Relaxed structures: B2NAs

Shear strain was applied to B2NAs between [001] and [010]. The strain is the decrease of the right angle between them, in hundredths of a radian. Indices refer to the conventional cell of the ordered crystal (Pm). Only the atoms relaxed in the strained cells.

B2NAs (Pm), +1.5% shear strain between [001] and [010], relaxed in r2SCAN (VASP):
12
Lattice="-0.7094 -0.0055 -5.7343 0.0213 2.8695 0 7.4354 0.0564 -0.0148" pbc="T T T"
N 5.147 0.04 -5.527
B 4.55 1.469 -5.448
As 2.533 1.452 -5.1
B 2.028 0.017 -3.903
As 0.091 2.869 -3.687
B 6.997 1.489 -2.359
N 5.455 1.477 -2.257
B 4.843 0.038 -2.182
As 2.796 0.022 -2.09
B 1.985 1.455 -1.018
N 0.393 1.439 -0.85
B 7.361 2.914 -0.081

B2NAs (Pm), +1.5% shear strain between [001] and [010], relaxed in PBEsol (Quantum ESPRESSO):
12
Lattice="-0.7218 -0.0054 -5.7485 0.0213 2.8395 0 7.442 0.0558 0.0003" pbc="T T T"
N 5.145 0.04 -5.521
B 4.551 1.458 -5.465
As 2.527 1.436 -5.14
B 2.011 0.017 -3.909
As 0.074 2.838 -3.707
B 6.999 1.471 -2.293
B 4.859 0.041 -2.182
N 5.465 1.462 -2.224
As 2.827 2.86 -2.113
B 1.964 1.438 -1.01
N 0.384 1.421 -0.851
B 7.365 2.885 -0.075

B2NAs (Pm), +3% shear strain between [001] and [010], relaxed in r2SCAN (VASP):
12
Lattice="-0.7094 -0.0109 -5.7343 0.0425 2.8695 -0.0001 7.4354 0.1128 -0.0148" pbc="T T T"
N 5.147 0.08 -5.526
B 4.559 1.504 -5.449
As 2.543 1.469 -5.101
B 2.028 0.035 -3.904
As 0.113 2.869 -3.686
B 7.008 1.543 -2.358
N 5.467 1.52 -2.255
B 4.843 0.076 -2.182
As 2.796 0.043 -2.092
B 1.996 1.475 -1.019
N 0.404 1.443 -0.85
B 7.382 2.958 -0.079

B2NAs (Pm), +3% shear strain between [001] and [010], relaxed in PBEsol (Quantum ESPRESSO):
12
Lattice="-0.7218 -0.0108 -5.7485 0.0426 2.8395 0 7.442 0.1117 0.0003" pbc="T T T"
N 5.145 0.08 -5.519
B 4.562 1.495 -5.466
As 2.537 1.453 -5.142
B 2.011 0.034 -3.91
As 0.095 2.837 -3.706
B 7.01 1.523 -2.291
B 4.859 0.083 -2.182
N 5.477 1.505 -2.222
As 2.849 2.88 -2.115
B 1.974 1.456 -1.012
N 0.395 1.422 -0.85
B 7.386 2.93 -0.073

B2NAs (Pm), +4.5% shear strain between [001] and [010], relaxed in r2SCAN (VASP):
12
Lattice="-0.7094 -0.0164 -5.7343 0.0638 2.8695 -0.0001 7.4354 0.1693 -0.0148" pbc="T T T"
N 5.147 0.12 -5.523
B 4.569 1.538 -5.449
As 2.553 1.486 -5.104
B 2.027 0.053 -3.907
As 0.134 2.868 -3.686
B 7.019 1.597 -2.356
N 5.478 1.563 -2.253
B 4.843 0.115 -2.182
As 2.796 0.065 -2.095
B 2.006 1.496 -1.021
N 0.416 1.448 -0.851
B 7.403 3.002 -0.077

B2NAs (Pm), +4.5% shear strain between [001] and [010], relaxed in PBEsol (Quantum ESPRESSO):
12
Lattice="-0.7218 -0.0162 -5.7485 0.0639 2.8395 0 7.442 0.1675 0.0003" pbc="T T T"
N 5.145 0.119 -5.517
B 4.571 1.533 -5.468
As 2.546 1.47 -5.145
B 2.01 0.052 -3.913
As 0.116 2.835 -3.705
B 7.021 1.574 -2.289
B 4.86 0.125 -2.182
N 5.488 1.548 -2.219
As 2.87 2.9 -2.118
B 1.984 1.475 -1.014
N 0.406 1.423 -0.85
B 7.407 2.975 -0.07
